Relaxed structures from a DFT study of Ga on Zr's site in HfZrO4 (Cmmm)

They can include metastable forms and reference structures, such as a clean host or a free molecule. Learned potentials proposed many of the starting structures, and made any amorphous part.

A periodic cell (GaHf24O96Zr23, charge +2, atomic moments summing to 0.9 μB), relaxed in r2SCAN:
144
Lattice="-13.71 0 0 -6.855 -6.8707 9.7154 -6.855 6.8707 9.7154" pbc="T T T"
O -2.199 -0.002 0.005
Hf -0.289 0.003 0.049
Ga -9.678 -0.041 1.619
Zr -3.618 0.001 1.629
O -11.578 0.023 1.822
O -15.952 -0.001 3.234
O -11.804 0.01 3.162
Hf -13.997 0.002 3.259
O -8.949 -0.002 3.282
Hf -6.874 0.003 3.263
O -4.843 0 3.27
O -10.312 -2.086 4.849
O -13.751 -1.308 4.832
O -13.758 1.31 4.834
O -3.464 -2.109 4.868
O -6.88 -1.318 4.877
Zr -10.203 0 4.947
Zr -3.504 0 4.917
O -6.882 1.321 4.878
O -10.31 2.085 4.85
O -3.463 2.11 4.868
O -11.644 0.001 6.443
O -8.207 -3.456 6.492
Hf -17.152 -3.426 6.478
O -15.071 -3.442 6.466
O -12.374 -3.433 6.464
Hf -10.29 -3.447 6.465
O -5.519 -3.444 6.489
O -15.816 -0.001 6.469
Hf -13.728 0.001 6.478
O -8.95 0 6.496
Hf -6.851 0.001 6.498
O -4.799 0.001 6.52
Hf -17.152 3.428 6.477
O -15.071 3.446 6.467
O -12.374 3.434 6.464
Hf -10.29 3.449 6.463
O -5.519 3.446 6.489
O -8.207 3.459 6.493
O -13.755 -5.557 8.066
O -17.178 -4.814 8.108
O -10.31 -4.766 8.084
Zr -13.718 -3.426 8.089
Zr -6.85 -3.432 8.108
O -17.142 -2.129 8.104
O -10.31 -2.11 8.087
O -13.718 -1.314 8.089
O -6.865 -1.325 8.106
Zr -17.125 -0.003 8.125
Zr -10.351 0.001 8.12
O -13.717 1.316 8.088
O -6.866 1.328 8.105
O -17.141 2.127 8.102
O -10.309 2.112 8.087
Zr -13.717 3.429 8.089
Zr -6.85 3.435 8.108
O -17.18 4.813 8.11
O -10.311 4.767 8.084
O -13.753 5.56 8.066
O -6.804 -5.573 8.18
O -6.803 5.576 8.18
O -19.226 -3.47 9.743
Hf -17.137 -3.48 9.736
O -15.06 -3.427 9.694
O -12.382 -3.45 9.713
Hf -10.303 -3.434 9.709
O -8.221 -3.446 9.703
O -18.496 0.001 9.714
O -15.804 0.001 9.729
Hf -13.733 0.002 9.727
O -11.648 0.002 9.725
O -8.953 0.001 9.684
Hf -6.865 0.002 9.714
O -15.06 3.427 9.693
Hf -10.302 3.437 9.708
O -19.225 3.469 9.743
Hf -17.136 3.47 9.73
O -12.382 3.453 9.714
O -8.22 3.451 9.704
O -20.718 -5.553 11.342
O -13.76 -5.564 11.328
O -17.002 -4.826 11.319
O -10.325 -4.773 11.329
Zr -20.594 -3.428 11.336
Zr -13.738 -3.433 11.332
O -17.159 -2.134 11.332
O -10.289 -2.114 11.327
O -20.587 -1.321 11.33
O -13.726 -1.322 11.337
Zr -17.173 -0.002 11.33
Zr -10.256 0.001 11.304
O -20.588 1.324 11.33
O -13.726 1.325 11.337
O -17.159 2.134 11.332
O -10.288 2.116 11.327
Zr -20.593 3.431 11.336
Zr -13.738 3.435 11.332
O -17.002 4.824 11.319
O -10.326 4.775 11.329
O -20.704 5.558 11.341
O -13.77 5.567 11.328
O -19.228 -3.488 12.932
Hf -17.139 -3.483 12.925
O -12.382 -3.445 12.948
O -22.66 0.001 12.948
Hf -20.569 0.002 12.944
O -15.791 0.001 12.929
O -11.648 0.001 12.898
O -12.382 3.448 12.947
O -19.227 3.485 12.932
Hf -17.139 3.474 12.931
O -21.933 -3.435 12.962
O -15.059 -3.426 12.97
Hf -10.303 -3.435 12.951
O -18.483 0.001 12.957
Hf -13.728 0.002 12.956
O -21.933 3.44 12.961
O -15.06 3.428 12.971
Hf -10.303 3.437 12.951
Zr -17.09 -0.003 14.534
Zr -10.362 0.001 14.477
Zr -20.57 -3.43 14.565
Zr -13.717 -3.424 14.578
O -17.134 -2.121 14.552
O -10.315 -2.106 14.566
O -20.553 -1.325 14.553
O -13.689 -1.308 14.597
O -20.554 1.327 14.553
O -13.689 1.311 14.597
O -17.133 2.12 14.553
O -10.314 2.108 14.566
Zr -20.57 3.432 14.565
Zr -13.716 3.428 14.578
O -22.609 0 16.078
O -18.472 0.001 16.147
Hf -20.503 0.001 16.153
O -15.772 0 16.213
Hf -13.674 0.001 16.226
O -11.589 0 16.213
Zr -23.782 0 17.614
Zr -17.186 0 17.748
O -22.684 -0.001 19.38
Hf -20.57 0.003 19.403
O -18.54 0 19.386

A periodic cell (GaHf24O96Zr23, charge -3), relaxed in r2SCAN:
144
Lattice="-13.71 0 0 -6.855 -6.8707 9.7154 -6.855 6.8707 9.7154" pbc="T T T"
Ga -10.279 0 1.617
Zr -3.426 0.001 1.619
O -15.799 -0.001 3.239
Hf -13.669 0 3.241
Hf -6.893 0 3.24
O -4.765 0 3.239
O -11.692 -0.002 3.395
O -8.871 -0.002 3.39
Zr -10.278 0.001 4.815
Zr -3.427 0 4.846
Zr -13.716 -3.43 4.858
Zr -6.85 -3.429 4.857
O -10.279 -2.13 4.871
O -3.428 -2.113 4.853
O -13.762 -1.334 4.873
O -6.805 -1.334 4.872
O -13.763 1.335 4.873
O -6.803 1.336 4.872
O -10.279 2.131 4.87
O -3.427 2.114 4.853
Zr -13.716 3.431 4.858
Zr -6.85 3.431 4.858
O -5.51 -3.452 6.481
Hf -17.138 -3.43 6.495
O -15.056 -3.449 6.482
O -12.364 -3.421 6.471
Hf -10.282 -3.439 6.457
O -8.2 -3.418 6.472
O -15.794 0 6.48
Hf -13.707 0 6.474
O -11.654 -0.002 6.526
O -8.913 -0.003 6.534
Hf -6.86 0.001 6.473
O -4.772 0 6.479
Hf -17.138 3.431 6.496
O -15.057 3.448 6.483
O -12.363 3.424 6.47
Hf -10.282 3.441 6.457
O -8.201 3.422 6.471
O -5.509 3.45 6.482
O -13.656 -5.536 8.079
O -6.904 -5.536 8.081
O -10.282 -4.756 8.099
O -17.141 -4.739 8.082
Zr -13.704 -3.44 8.095
Zr -6.86 -3.44 8.096
O -17.137 -2.099 8.079
O -10.285 -2.117 8.102
O -13.718 -1.324 8.101
O -6.846 -1.324 8.1
Zr -17.14 0 8.09
Zr -10.287 0.001 8.073
O -13.717 1.325 8.101
O -6.848 1.325 8.101
O -17.137 2.099 8.079
O -10.284 2.118 8.101
Zr -13.703 3.441 8.095
Zr -6.86 3.441 8.095
O -17.142 4.741 8.083
O -10.282 4.757 8.1
O -13.654 5.536 8.08
O -6.906 5.536 8.081
Hf -20.525 -6.87 9.713
O -11.619 -6.869 9.714
O -8.944 -6.869 9.714
Hf -17.137 -3.461 9.743
O -19.226 -3.42 9.703
O -15.049 -3.424 9.701
O -12.362 -3.432 9.724
Hf -10.282 -3.435 9.71
O -8.202 -3.433 9.724
O -18.489 0.001 9.713
O -15.787 0 9.713
Hf -13.712 0 9.714
O -11.634 0.001 9.728
O -8.933 0 9.724
Hf -6.855 0 9.712
O -19.225 3.422 9.703
O -15.05 3.427 9.701
O -12.362 3.43 9.724
Hf -10.282 3.436 9.71
O -8.203 3.432 9.724
Hf -17.138 3.46 9.743
O -20.558 -5.545 11.335
O -13.717 -5.544 11.334
O -10.282 -4.753 11.335
O -17.137 -4.66 11.334
Zr -20.546 -3.444 11.335
Zr -13.728 -3.444 11.335
O -17.137 -2.076 11.334
O -10.283 -2.113 11.334
O -20.558 -1.324 11.334
O -13.716 -1.324 11.334
Zr -17.137 0.001 11.334
Zr -10.282 0 11.334
O -20.558 1.325 11.334
O -13.717 1.325 11.334
O -17.137 2.077 11.334
O -10.282 2.114 11.335
Zr -20.547 3.445 11.334
Zr -13.729 3.445 11.333
O -17.138 4.661 11.333
O -10.282 4.754 11.334
O -20.558 5.545 11.334
O -13.716 5.546 11.333
Hf -17.137 -3.459 12.925
O -21.913 -3.429 12.944
O -12.362 -3.431 12.944
O -22.64 0.001 12.941
O -11.632 0.001 12.944
O -21.913 3.433 12.945
O -12.363 3.434 12.944
Hf -17.137 3.462 12.925
O -19.225 -3.426 12.967
O -15.05 -3.422 12.965
Hf -10.283 -3.435 12.958
Hf -20.562 0.001 12.954
O -18.488 0.001 12.956
O -15.785 0 12.955
Hf -13.71 0.001 12.956
O -19.226 3.425 12.967
O -15.049 3.422 12.966
Hf -10.283 3.436 12.958
O -17.137 -2.099 14.589
O -10.28 -2.117 14.568
O -20.557 -1.324 14.567
O -13.717 -1.324 14.568
Zr -23.987 0 14.594
Zr -17.135 0.001 14.578
O -20.556 1.325 14.568
O -13.719 1.325 14.568
O -17.137 2.101 14.589
O -10.28 2.118 14.567
O -22.62 0.003 16.143
O -11.651 0.004 16.134
Hf -20.567 0.001 16.195
O -18.48 0.001 16.188
O -15.793 0.001 16.19
Hf -13.705 0.001 16.196
Zr -17.137 0.001 17.823
Zr -23.997 0 17.852
O -25.403 0.003 19.28
O -22.579 0.002 19.267
Hf -20.604 0.001 19.427

A periodic cell (GaHf24O96Zr23, charge -2, atomic moments summing to 0.8 μB), relaxed in r2SCAN:
144
Lattice="-13.71 0 0 -6.855 -6.8707 9.7154 -6.855 6.8707 9.7154" pbc="T T T"
Hf -13.66 0 0.017
Hf -6.907 0 0.015
O -4.78 0.001 0
O -2.074 0 0.001
O -11.611 0 0.076
O -8.953 0 0.071
Ga -10.283 -0.004 1.618
Zr -3.427 -0.001 1.619
O -15.785 -0.001 3.238
Hf -13.658 -0.001 3.223
O -11.613 -0.001 3.169
O -8.954 -0.001 3.16
Hf -6.905 -0.001 3.221
O -4.782 -0.001 3.238
O -6.866 -1.322 4.85
Zr -10.277 0 4.769
Zr -3.427 0 4.839
O -6.865 1.319 4.85
O -10.279 -2.106 4.861
O -3.428 -2.114 4.857
O -13.701 -1.322 4.85
O -13.703 1.32 4.85
O -10.278 2.104 4.86
O -3.426 2.112 4.857
Zr -13.709 3.435 4.858
Zr -6.858 3.435 4.858
O -11.629 -0.001 6.449
Hf -17.137 -3.425 6.492
O -15.061 -3.432 6.476
O -12.358 -3.44 6.478
Hf -10.282 -3.447 6.462
O -8.205 -3.438 6.476
O -5.504 -3.433 6.478
O -15.791 -0.001 6.476
Hf -13.703 0 6.469
O -8.936 -0.002 6.454
Hf -6.862 0 6.47
O -4.776 -0.001 6.474
Hf -17.137 3.423 6.492
O -15.065 3.43 6.478
O -12.354 3.439 6.475
Hf -10.282 3.447 6.462
O -8.209 3.44 6.477
O -5.5 3.43 6.476
O -6.843 -5.55 8.104
O -13.719 -5.549 8.104
O -17.139 -4.766 8.093
O -10.281 -4.758 8.096
Zr -13.712 -3.436 8.099
Zr -6.853 -3.436 8.099
O -17.138 -2.115 8.108
O -10.283 -2.112 8.088
O -13.706 -1.321 8.093
O -6.858 -1.321 8.093
Zr -17.139 -0.001 8.095
Zr -10.284 0 8.058
O -13.704 1.319 8.093
O -6.86 1.319 8.093
O -17.137 2.113 8.108
O -10.283 2.11 8.088
Zr -13.71 3.435 8.096
Zr -6.851 3.435 8.097
O -17.14 4.765 8.093
O -10.283 4.758 8.097
O -13.716 5.55 8.103
O -6.844 5.551 8.104
Hf -17.137 -3.492 9.74
O -19.215 -3.434 9.715
O -15.059 -3.438 9.714
O -12.355 -3.429 9.713
Hf -10.282 -3.433 9.713
O -8.208 -3.43 9.713
O -18.486 0 9.72
O -15.789 -0.001 9.719
Hf -13.704 0 9.714
O -11.624 -0.001 9.707
O -8.94 -0.001 9.707
Hf -6.861 -0.001 9.713
O -19.213 3.434 9.717
O -15.061 3.439 9.714
O -12.353 3.425 9.715
Hf -10.282 3.431 9.712
O -8.21 3.428 9.712
Hf -17.137 3.489 9.739
O -20.584 -5.543 11.335
O -13.691 -5.543 11.334
O -17.138 -4.811 11.334
O -10.282 -4.755 11.335
Zr -20.564 -3.437 11.339
Zr -13.708 -3.437 11.337
O -17.137 -2.128 11.334
O -10.282 -2.107 11.334
O -20.571 -1.32 11.335
O -13.702 -1.32 11.334
Zr -17.137 -0.001 11.334
Zr -10.282 -0.001 11.335
O -20.572 1.319 11.334
O -13.703 1.319 11.334
O -17.136 2.128 11.335
O -10.282 2.105 11.335
Zr -20.566 3.436 11.332
Zr -13.71 3.436 11.33
O -17.138 4.811 11.335
O -10.282 4.754 11.335
O -20.584 5.542 11.335
O -13.69 5.542 11.334
Hf -17.137 -3.492 12.93
O -18.485 0 12.949
O -15.788 -0.001 12.949
Hf -17.137 3.49 12.93
O -21.921 -3.427 12.954
O -19.213 -3.44 12.955
O -15.061 -3.434 12.952
O -12.354 -3.429 12.957
Hf -10.282 -3.432 12.957
O -22.65 0 12.962
Hf -20.57 -0.001 12.955
Hf -13.703 -0.001 12.955
O -11.624 0 12.962
O -21.919 3.428 12.957
O -19.215 3.437 12.955
O -15.059 3.433 12.954
O -12.355 3.429 12.957
Hf -10.282 3.432 12.956
O -23.991 -2.111 14.582
O -17.137 -2.114 14.561
O -20.57 -1.32 14.576
O -13.704 -1.32 14.575
Zr -23.991 -0.001 14.611
Zr -17.135 -0.001 14.574
O -20.569 1.32 14.576
O -13.705 1.32 14.575
O -23.992 2.111 14.581
O -17.137 2.114 14.561
Zr -20.562 3.435 14.57
Zr -13.711 3.435 14.569
O -22.646 0 16.219
Hf -20.571 -0.001 16.2
O -18.484 0 16.193
O -15.789 0 16.195
Hf -13.703 -0.001 16.199
O -11.629 0.001 16.215
Zr -17.138 -0.001 17.83
Zr -23.997 -0.001 17.898

A periodic cell (GaHf12O48Zr11, charge +2, net moment 1 μB), relaxed in HSE06:
72
Lattice="6.855 -6.8707 0 -6.855 -6.8707 0 0 0 -9.7154" pbc="T T T"
O 1.344 -10.323 -9.714
O 4.672 -6.872 -9.714
Hf 6.594 -6.868 -9.677
O -0.112 -12.416 -8.104
Zr -0.015 -10.301 -8.116
O 3.395 -8.98 -8.123
O -3.268 -8.933 -8.134
O -0.044 -8.181 -8.129
Ga -2.777 -6.917 -8.138
Zr 3.253 -6.875 -8.112
O -0.033 -5.556 -8.129
O -3.269 -4.808 -8.133
O 3.395 -4.764 -8.123
Zr -0.013 -3.438 -8.116
O -0.098 -1.321 -8.106
O -4.69 -6.85 -7.933
O -4.913 -6.861 -6.657
Hf -3.412 -10.276 -6.524
O -1.323 -10.323 -6.473
O 1.341 -10.335 -6.52
O -2.078 -6.873 -6.479
Hf 0.024 -6.868 -6.484
O 2.063 -6.872 -6.466
O 4.639 -6.873 -6.521
Hf 6.596 -6.869 -6.47
Hf -3.412 -3.477 -6.529
O -1.321 -3.416 -6.475
O 1.343 -3.408 -6.52
O 0.012 -12.436 -4.879
Zr 0.022 -10.311 -4.878
O 3.427 -8.981 -4.877
O -3.46 -8.941 -4.902
O 0.014 -8.199 -4.878
Zr -3.387 -6.873 -4.888
Zr 3.426 -6.875 -4.855
O 0.012 -5.54 -4.878
O -3.458 -4.806 -4.9
O 3.428 -4.764 -4.877
Zr 0.022 -3.427 -4.878
O 0.016 -1.303 -4.881
O -2.056 -6.873 -3.355
O -1.324 -10.315 -3.254
O 1.348 -10.319 -3.257
Hf 3.439 -10.286 -3.267
O -4.702 -6.872 -3.273
Hf 0.08 -6.87 -3.276
O 2.109 -6.871 -3.257
Hf 3.439 -3.456 -3.266
O -1.323 -3.423 -3.254
O 1.349 -3.422 -3.257
Hf -6.802 -6.87 -3.227
O 4.786 -6.873 -3.249
Zr -3.239 -6.873 -1.81
O -0.025 -8.194 -1.661
Zr 3.425 -6.876 -1.671
O -0.028 -5.545 -1.662
O 0.077 -12.445 -1.568
Zr 0.028 -10.312 -1.635
O 3.432 -8.982 -1.65
O -3.468 -8.918 -1.623
O -3.467 -4.829 -1.625
O 3.433 -4.763 -1.65
Zr 0.027 -3.425 -1.635
O 0.077 -1.294 -1.567
O -2.112 -6.872 -0.084
Hf 0.025 -6.867 -0.053
O 2.062 -6.872 -0.063
Hf -3.409 -10.275 -0.009
O -1.321 -10.33 -0.049
Hf -3.409 -3.48 -0.003
O -1.319 -3.41 -0.048
O 1.346 -3.42 0

A periodic cell (GaHf12O48Zr11, charge +1), relaxed in HSE06:
72
Lattice="6.855 -6.8707 0 -6.855 -6.8707 0 0 0 -9.7154" pbc="T T T"
O -1.38 -10.25 -9.686
O 1.319 -10.285 -9.71
Hf 3.415 -10.293 -9.703
Hf -0.009 -6.861 -9.696
O 4.762 -6.874 -9.702
Hf 6.772 -6.935 -9.687
O 2.115 -6.845 -9.707
O -2.075 -6.742 -9.654
O -1.35 -3.427 -9.709
O -4.656 -7.293 -9.577
O -3.967 -8.323 -8.766
O 0.029 -12.42 -8.131
Zr -0.007 -10.308 -8.093
O 3.416 -8.967 -8.075
O 0.037 -8.2 -8.093
Zr 3.411 -6.878 -8.07
O 0.043 -5.537 -8.073
O -3.447 -4.771 -8.106
O 3.418 -4.629 -8.105
Zr -0.005 -3.446 -8.094
O -0.045 -1.345 -8.065
Ga -3.215 -6.633 -8.011
O -1.386 -10.275 -6.491
O 1.317 -10.314 -6.465
Hf -6.752 -6.855 -6.485
O -2.067 -6.901 -6.53
Hf 0.008 -6.877 -6.47
O -4.696 -6.821 -6.527
O 2.134 -6.844 -6.455
O 4.783 -6.822 -6.483
Hf -3.441 -3.476 -6.473
O -1.341 -3.456 -6.472
O 1.359 -3.409 -6.477
Hf 3.409 -3.626 -6.313
O -3.43 -9.015 -4.878
O 0.01 -8.206 -4.852
Zr -3.455 -6.894 -4.916
O 0.016 -5.537 -4.857
O -3.428 -4.788 -4.854
Zr -0.02 -3.425 -4.855
O 0.033 -1.315 -4.853
O 0.027 -12.407 -4.85
Zr -0.013 -10.304 -4.847
O 3.434 -9.012 -4.849
Zr 3.512 -6.967 -4.848
O 3.428 -4.815 -4.801
O -2.058 -6.875 -3.254
Hf -3.442 -10.275 -3.205
O -1.345 -10.34 -3.227
O 1.317 -10.3 -3.227
Hf -6.79 -6.86 -3.218
O -4.706 -6.88 -3.223
Hf 0.049 -6.867 -3.244
O 2.128 -6.891 -3.239
O 4.794 -6.864 -3.212
Hf -3.45 -3.48 -3.228
O -1.356 -3.45 -3.245
O 1.328 -3.436 -3.236
O -3.384 -8.957 -1.669
Zr -0.018 -10.302 -1.603
O 3.43 -8.986 -1.621
O -0.021 -8.196 -1.608
Zr -3.254 -6.866 -1.639
Zr 3.419 -6.898 -1.625
O -0.005 -5.546 -1.629
O -3.477 -4.791 -1.586
O 3.411 -4.741 -1.6
Zr -0.029 -3.448 -1.624
O -0.008 -1.338 -1.62
O 0.085 -12.433 -1.548
Hf 3.379 -3.429 -0.071
O 1.306 -3.469 -0.021

A periodic cell (GaHf12O48Zr11, charge -1), relaxed in HSE06:
72
Lattice="6.855 -6.8707 0 -6.855 -6.8707 0 0 0 -9.7154" pbc="T T T"
Hf -3.426 -10.25 -9.7
Hf -6.804 -6.87 -9.709
O -4.745 -6.873 -9.666
O -2.109 -6.874 -9.665
Hf -0.051 -6.87 -9.705
Hf -3.426 -3.497 -9.699
O -0.014 -12.408 -8.1
Zr 0.001 -10.307 -8.1
O 3.428 -9.005 -8.1
O -3.427 -8.924 -8.099
O 0.017 -8.208 -8.099
Ga -3.431 -6.878 -8.099
Zr 3.428 -6.874 -8.101
O 0.016 -5.537 -8.099
O -3.427 -4.819 -8.1
O 3.43 -4.739 -8.1
Zr 0.001 -3.433 -8.099
O -0.013 -1.334 -8.1
Hf -3.426 -10.253 -6.498
O -1.329 -10.297 -6.478
O 1.333 -10.317 -6.479
Hf -6.804 -6.871 -6.491
O -4.744 -6.872 -6.535
O -2.106 -6.873 -6.532
Hf -0.046 -6.871 -6.491
O 2.09 -6.871 -6.484
O 4.769 -6.872 -6.485
Hf -3.426 -3.497 -6.5
O -1.329 -3.446 -6.477
O 1.333 -3.428 -6.478
O 0.016 -12.412 -4.864
Zr 0.002 -10.306 -4.863
O 3.429 -8.985 -4.875
O -0.011 -8.202 -4.864
Zr -3.423 -6.872 -4.907
Zr 3.431 -6.874 -4.876
O -0.012 -5.541 -4.864
O 3.43 -4.759 -4.876
Zr 0.002 -3.436 -4.863
O 0.016 -1.331 -4.863
O -3.428 -8.974 -4.847
O -3.427 -4.769 -4.847
O -1.33 -10.32 -3.243
O 1.333 -10.295 -3.242
Hf 3.429 -10.284 -3.241
Hf -6.837 -6.871 -3.242
O -4.757 -6.872 -3.241
O -2.094 -6.873 -3.243
Hf -0.012 -6.873 -3.241
O 2.092 -6.87 -3.243
O 4.767 -6.872 -3.242
Hf 3.429 -3.462 -3.241
O -1.331 -3.423 -3.242
O 1.334 -3.45 -3.242
O 0.015 -12.412 -1.621
Zr 0.002 -10.305 -1.62
O -3.426 -8.976 -1.638
O 3.428 -8.985 -1.611
O -0.01 -8.202 -1.622
Zr -3.425 -6.872 -1.577
Zr 3.428 -6.874 -1.608
O -0.012 -5.542 -1.622
O -3.425 -4.77 -1.638
O 3.429 -4.759 -1.609
Zr 0.002 -3.437 -1.621
O 0.015 -1.331 -1.622
O -1.329 -10.297 -0.006
O 1.332 -10.318 -0.005
O 2.09 -6.871 0
O 4.769 -6.873 0
O -1.329 -3.445 -0.007
O 1.332 -3.427 -0.006

A periodic cell (GaHf12O48Zr11, charge -2, net moment 1 μB), relaxed in HSE06:
72
Lattice="6.855 -6.8707 0 -6.855 -6.8707 0 0 0 -9.7154" pbc="T T T"
Hf -3.426 -10.254 -9.695
Hf -6.794 -6.873 -9.705
O -2.115 -6.875 -9.681
Hf -0.07 -6.873 -9.713
Hf -3.427 -3.494 -9.694
O -4.746 -6.874 -9.646
O -0.01 -12.408 -8.097
Zr 0 -10.308 -8.098
O -3.428 -8.95 -8.1
O 3.428 -8.992 -8.1
O 0.009 -8.208 -8.102
Ga -3.425 -6.881 -8.101
Zr 3.429 -6.874 -8.101
O 0.008 -5.538 -8.102
O -3.426 -4.794 -8.1
O 3.428 -4.754 -8.099
Zr 0 -3.438 -8.099
O -0.009 -1.338 -8.097
O -2.11 -6.874 -6.556
Hf -3.429 -10.254 -6.503
O -1.334 -10.308 -6.48
O 1.333 -10.316 -6.475
Hf -6.781 -6.873 -6.487
O -4.741 -6.874 -6.517
Hf -0.058 -6.873 -6.492
O 2.09 -6.873 -6.482
O 4.766 -6.874 -6.483
Hf -3.429 -3.495 -6.505
O -1.334 -3.437 -6.48
O 1.333 -3.431 -6.476
O -0.002 -12.413 -4.861
Zr -0.005 -10.309 -4.864
O -3.408 -8.982 -4.85
O 3.426 -8.982 -4.869
O -0.01 -8.206 -4.864
Zr -3.394 -6.874 -4.906
Zr 3.434 -6.874 -4.873
O -0.012 -5.54 -4.864
O -3.407 -4.764 -4.851
O 3.427 -4.764 -4.87
Zr -0.005 -3.438 -4.863
O -0.002 -1.334 -4.861
O -4.771 -6.872 -3.272
O -1.335 -10.313 -3.238
O 1.335 -10.304 -3.246
Hf 3.427 -10.291 -3.242
Hf -6.831 -6.873 -3.239
O -2.085 -6.874 -3.208
Hf -0.025 -6.872 -3.244
O 2.091 -6.872 -3.243
O 4.764 -6.873 -3.24
Hf 3.427 -3.456 -3.242
O -1.335 -3.432 -3.238
O 1.335 -3.444 -3.246
O 0.011 -12.41 -1.619
Zr 0.006 -10.308 -1.62
O -3.447 -8.983 -1.633
O 3.428 -8.982 -1.615
O 0.002 -8.204 -1.623
Zr -3.463 -6.873 -1.579
Zr 3.421 -6.874 -1.608
O 0 -5.542 -1.622
O -3.446 -4.764 -1.632
O 3.429 -4.763 -1.613
Zr 0.005 -3.438 -1.621
O 0.011 -1.336 -1.619
O -1.332 -10.301 -0.008
O 1.334 -10.309 -0.004
O 2.087 -6.872 -0.001
O 4.767 -6.874 -0.002
O -1.332 -3.444 -0.008
O 1.333 -3.438 -0.003

A periodic cell (GaHf12O48Zr11, charge -3), relaxed in HSE06:
72
Lattice="6.855 -6.8707 0 -6.855 -6.8707 0 0 0 -9.7154" pbc="T T T"
Hf 0.007 -13.719 -9.707
Hf -3.436 -10.284 -9.676
O -1.333 -10.293 -9.701
O 1.315 -10.275 -9.7
Hf 3.419 -10.285 -9.678
Hf -0.024 -6.849 -9.708
O 2.098 -6.849 -9.706
O 4.74 -6.849 -9.706
O -1.334 -3.405 -9.701
O 1.316 -3.423 -9.7
O -0.009 -12.385 -8.078
Zr -0.009 -10.284 -8.076
O -3.438 -9.129 -8.077
O 3.419 -8.902 -8.078
O -0.008 -8.184 -8.079
Ga -3.437 -6.849 -8.079
Zr 3.419 -6.849 -8.079
O -0.009 -5.514 -8.078
O 3.419 -4.796 -8.078
O -3.437 -4.568 -8.078
Zr -0.009 -3.413 -8.079
O -0.01 -1.313 -8.078
Hf -3.437 -10.284 -6.478
O -1.335 -10.293 -6.456
O 1.317 -10.275 -6.455
Hf 3.418 -10.285 -6.479
O 2.098 -6.849 -6.45
O 4.74 -6.849 -6.451
O -1.333 -3.404 -6.456
O 1.315 -3.422 -6.455
Hf 0.009 -13.719 -6.449
Hf -0.025 -6.849 -6.45
O -4.898 -6.848 -6.199
O -1.974 -6.849 -6.205
Zr -3.432 -6.849 -4.863
O -0.092 -12.371 -4.821
Zr -0.011 -10.283 -4.84
O -3.434 -8.988 -4.836
O 3.42 -8.938 -4.815
O 0.073 -8.198 -4.82
Zr 3.42 -6.849 -4.838
O 0.072 -5.5 -4.82
O 3.418 -4.76 -4.816
O -3.432 -4.709 -4.836
Zr -0.01 -3.414 -4.838
O -0.093 -1.326 -4.822
Hf 0.007 -13.719 -3.22
Hf -3.437 -10.286 -3.221
O 1.323 -10.32 -3.222
Hf 3.418 -10.282 -3.219
O -1.341 -10.248 -3.22
O -4.808 -6.849 -3.223
O -2.064 -6.849 -3.218
Hf -0.024 -6.849 -3.22
O 2.09 -6.849 -3.221
O 4.748 -6.848 -3.22
O -1.341 -3.45 -3.219
O 1.323 -3.377 -3.221
O -0.091 -12.371 -1.621
Zr -0.007 -10.285 -1.603
O -3.44 -8.989 -1.605
O 3.418 -8.937 -1.624
O 0.076 -8.198 -1.62
Zr -3.441 -6.849 -1.576
Zr 3.417 -6.849 -1.602
O 0.076 -5.5 -1.621
O 3.419 -4.759 -1.625
O -3.44 -4.71 -1.605
Zr -0.007 -3.413 -1.601
O -0.09 -1.327 -1.621
O -4.899 -6.849 -0.235
O -1.971 -6.85 -0.246

A periodic cell (GaHf12O48Zr11, net moment 1 μB), relaxed in HSE06:
72
Lattice="6.855 -6.8707 0 -6.855 -6.8707 0 0 0 -9.7154" pbc="T T T"
O -1.335 -10.295 -9.714
Hf -3.432 -10.246 -9.699
Hf -6.792 -6.872 -9.703
O -4.731 -6.873 -9.652
O -2.087 -6.873 -9.681
O 4.776 -6.872 -9.691
Hf -3.432 -3.5 -9.699
O -1.335 -3.45 -9.714
Ga -3.321 -6.874 -8.157
O -0.007 -12.414 -8.079
Zr 0.006 -10.301 -8.1
O 3.414 -9.004 -8.104
O -3.44 -8.903 -8.082
O 0.025 -8.203 -8.103
Zr 3.359 -6.873 -8.125
O 0.025 -5.541 -8.103
O -3.44 -4.842 -8.082
O 3.414 -4.74 -8.104
Zr 0.006 -3.444 -8.1
O -0.007 -1.331 -8.079
O -4.744 -6.872 -6.61
Hf -3.426 -10.263 -6.499
O -1.332 -10.304 -6.479
O 1.332 -10.307 -6.477
O -2.121 -6.872 -6.541
Hf -0.048 -6.872 -6.495
O 2.073 -6.872 -6.476
O 4.714 -6.872 -6.488
Hf 6.712 -6.872 -6.49
Hf -3.426 -3.482 -6.5
O -1.332 -3.441 -6.479
O 1.332 -3.437 -6.477
O 0.029 -12.42 -4.886
Zr 0.004 -10.302 -4.863
O -3.451 -8.95 -4.868
O 3.426 -8.987 -4.87
O -0.025 -8.197 -4.859
Zr 3.391 -6.873 -4.853
O -0.025 -5.548 -4.859
O -3.451 -4.794 -4.868
O 3.426 -4.758 -4.87
Zr 0.004 -3.442 -4.862
O 0.029 -1.324 -4.886
Zr -3.271 -6.873 -4.803
O -4.726 -6.872 -3.252
O 4.782 -6.872 -3.26
O -1.338 -10.317 -3.249
O 1.331 -10.299 -3.241
Hf 3.422 -10.286 -3.235
Hf -6.807 -6.872 -3.248
O -2.065 -6.872 -3.206
Hf 0.038 -6.872 -3.228
O 2.109 -6.872 -3.223
Hf 3.422 -3.459 -3.235
O -1.338 -3.428 -3.249
O 1.331 -3.446 -3.241
O 0.024 -12.42 -1.622
Zr -0.01 -10.311 -1.621
O -3.425 -8.969 -1.634
O 3.437 -8.99 -1.611
O -0.001 -8.205 -1.623
Zr 3.495 -6.873 -1.604
O -0.001 -5.539 -1.623
O -3.426 -4.776 -1.634
O 3.437 -4.755 -1.611
Zr -0.01 -3.434 -1.621
O 0.024 -1.325 -1.622
Zr -3.463 -6.873 -1.547
O 1.329 -10.327 -0.008
Hf -0.032 -6.872 -0.005
O 2.098 -6.872 -0.027
O 1.329 -3.418 -0.008
